Relaxed structures: AlBP2

Films of AlBP2 with (11-20) faces were cut to different thicknesses. Each has the bulk's composition, and bare surfaces. The in-plane lattice was held at the bulk's, and all atoms relaxed.

The (11-20) surface of AlBP2 (P3m1), 3.5 Å film, relaxed in PBEsol (GPAW):
8
Lattice="5.998 0 0 0 6.0443 0 0 0 14.7436" pbc="T T F"
P 1.901 1.128 6.125
P 5.334 2.906 6.803
B 0.214 1.234 7.019
Al 3.047 2.791 7.185
Al 3.047 5.813 7.559
B 0.214 4.256 7.725
P 5.334 5.928 7.941
P 1.901 4.15 8.618

The (11-20) surface of AlBP2 (P3m1), 7.0 Å film, relaxed in PBEsol (GPAW):
16
Lattice="5.998 0 0 0 6.0443 0 0 0 18.2309" pbc="T T F"
P 1.902 0.912 6.074
P 5.397 2.975 6.741
Al 3.074 2.742 6.77
B 0.249 1.239 6.969
Al 2.981 0.101 8.026
P 5.4 0.003 8.228
P 1.99 4.073 8.278
B 5.997 4.072 8.322
B 5.997 1.05 9.909
P 1.99 1.051 9.952
P 5.4 3.025 10.003
Al 2.981 3.123 10.205
B 0.249 4.261 11.261
Al 3.074 5.764 11.461
P 5.397 5.997 11.49
P 1.902 3.934 12.157

The (11-20) surface of AlBP2 (P3m1), 10.5 Å film, relaxed in PBEsol (GPAW):
24
Lattice="5.998 0 0 0 6.0443 0 0 0 21.7181" pbc="T T F"
P 1.858 0.873 6.05
Al 3.037 2.705 6.708
P 5.357 2.942 6.835
B 0.255 1.224 7.032
Al 2.998 0.087 7.987
P 1.98 4.079 8.165
P 5.409 6.036 8.319
B 0.008 4.063 8.389
P 2.043 1.015 9.895
B 0.048 1.052 9.998
Al 3.051 3.083 9.977
P 5.445 3.062 10.057
P 5.445 0.04 11.661
Al 3.051 0.061 11.741
B 0.048 4.074 11.72
P 2.043 4.038 11.823
B 0.008 1.041 13.329
P 5.409 3.014 13.4
P 1.98 1.057 13.553
Al 2.998 3.109 13.731
B 0.255 4.247 14.686
P 5.357 5.964 14.883
Al 3.037 5.728 15.01
P 1.858 3.895 15.668

The (11-20) surface of AlBP2 (P3m1), 13.9 Å film, relaxed in PBEsol (GPAW):
32
Lattice="5.998 0 0 0 6.0443 0 0 0 25.2054" pbc="T T F"
P 1.818 0.854 6.037
Al 3.001 2.687 6.686
P 5.32 2.919 6.887
B 0.239 1.21 7.061
Al 2.986 0.077 7.966
P 1.956 4.077 8.124
B 5.993 4.052 8.429
P 5.396 6.028 8.367
P 2.04 1.012 9.864
Al 3.063 3.067 9.902
B 0.051 1.049 10.06
P 5.447 3.061 10.111
Al 3.076 0.045 11.677
P 5.465 0.035 11.745
P 2.059 4.042 11.721
B 0.073 4.066 11.781
B 0.073 1.044 13.424
P 2.059 1.02 13.484
Al 3.076 3.067 13.528
P 5.465 3.057 13.46
P 5.447 0.039 15.095
B 0.051 4.071 15.145
Al 3.063 0.045 15.304
P 2.04 4.034 15.341
B 5.993 1.03 16.777
P 5.396 3.006 16.839
P 1.956 1.054 17.082
Al 2.986 3.099 17.239
B 0.239 4.232 18.145
P 5.32 5.941 18.318
Al 3.001 5.71 18.52
P 1.818 3.876 19.168
